Computed properties of SrPbSSe (R3m)

This crystal was built from SrCaSSe (R3m) by replacing Ca by Pb.

VASP relaxed the cell in PBEsol, with PBE PAW potentials (S, Se, Sr_sv, Pb_d), a 450 eV cutoff, Gaussian smearing of 0.02 eV. A copy was also relaxed with the hybrid HSE06 (VASP), the machine-learned potential MACE-MPA-0 and r2SCAN (VASP).

Computing times, on virtual CPUs of a shared Intel Xeon server
Method | k-points | One run
PBEsol (VASP) | 7×7×7 | 57 s on 1 CPU
r2SCAN (VASP) | 7×7×7 | 2.8 min on 1 CPU
SCAN+rVV10 (VASP) | 7×7×7 | 2.8 min on 2 CPUs
B1WC (VASP) | 4×4×4 | 2.9 min on 6 CPUs
HSE06 (VASP) | 4×4×4 | 2.4 min on 8 CPUs
RPA@r2SCAN (VASP) | n/a | 41 min on 16 CPUs
MACE-MPA-0 | n/a | under 1 s on 1 CPU
One run is the wall time to compute the 4-atom cell from scratch, at fixed geometry with those k-points, plus any analysis of its bands, orbitals and charges, which differs between methods. Semilocal runs correct the energies, forces and stresses of B1WC (VASP) and HSE06 (VASP) for a coarse k-mesh, and a single run's time leaves them out. The RPA's time for a cell covers about twenty starts of its program, on the primitive cell and several k-meshes, which count as one run.

Spin-orbit coupling is left out of the properties listed below, though the crystal holds Pb. The formation energy's elemental references include the S8 molecule. The HSE06 k-mesh is coarse, which can put its gap about 0.05 eV off.

The crystal is trigonal (R3m). Its primitive cell in POSCAR format:
SrPbSSe
1.0
2.1401 3.7067 0
-2.1401 3.7067 0
0 -2.4711 7.0165
S Pb Se Sr
1 1 1 1
Direct
0.2545 0.2545 0.7635
0.5053 0.5053 0.5159
0.7538 0.7538 0.2613
0.9989 0.9989 0.9968

Sr has 3 S at 2.96 and 3 Se at 3.09 Å; Pb has 3 S at 3.02 and 3 Se at 3.05 Å.

At 0 K, PBEsol finds no imaginary vibration at the zone centre. The RPA's numerical error is about 5 meV per atom in a crystal with a clear gap and 15 in one without, or at times three times that, so it doesn't resolve smaller differences. In RPA@r2SCAN (VASP), at the PBEsol geometry and so with some strain energy, this crystal's formation energy from the elements is −1.546 eV/atom.

Property | PBEsol | HSE06 | MACE-MPA-0 | r2SCAN
Band gap (eV) | 1.50 | 2.30 | n/a | 2.03
Formation energy (eV/atom) | −1.319 | −1.417 | −1.323 | −1.533
Volume per atom (Å³) | 27.83 | 28.71 | 29.24 | 28.82
Mean static permittivity | 26.1 | n/a | n/a | n/a
Bulk modulus (GPa) | 53 | n/a | 43 | 51
Harmonic-mean electron mass (m_e) | 0.224 | 0.252 | n/a | 0.263
Harmonic-mean hole mass (m_e) | 0.34 | 0.38 | n/a | 0.39
Long-wavelength refractive index | 2.83 | n/a | n/a | n/a

In PBEsol the gap is direct; the valence edge is mainly Se p, S p and Pb s.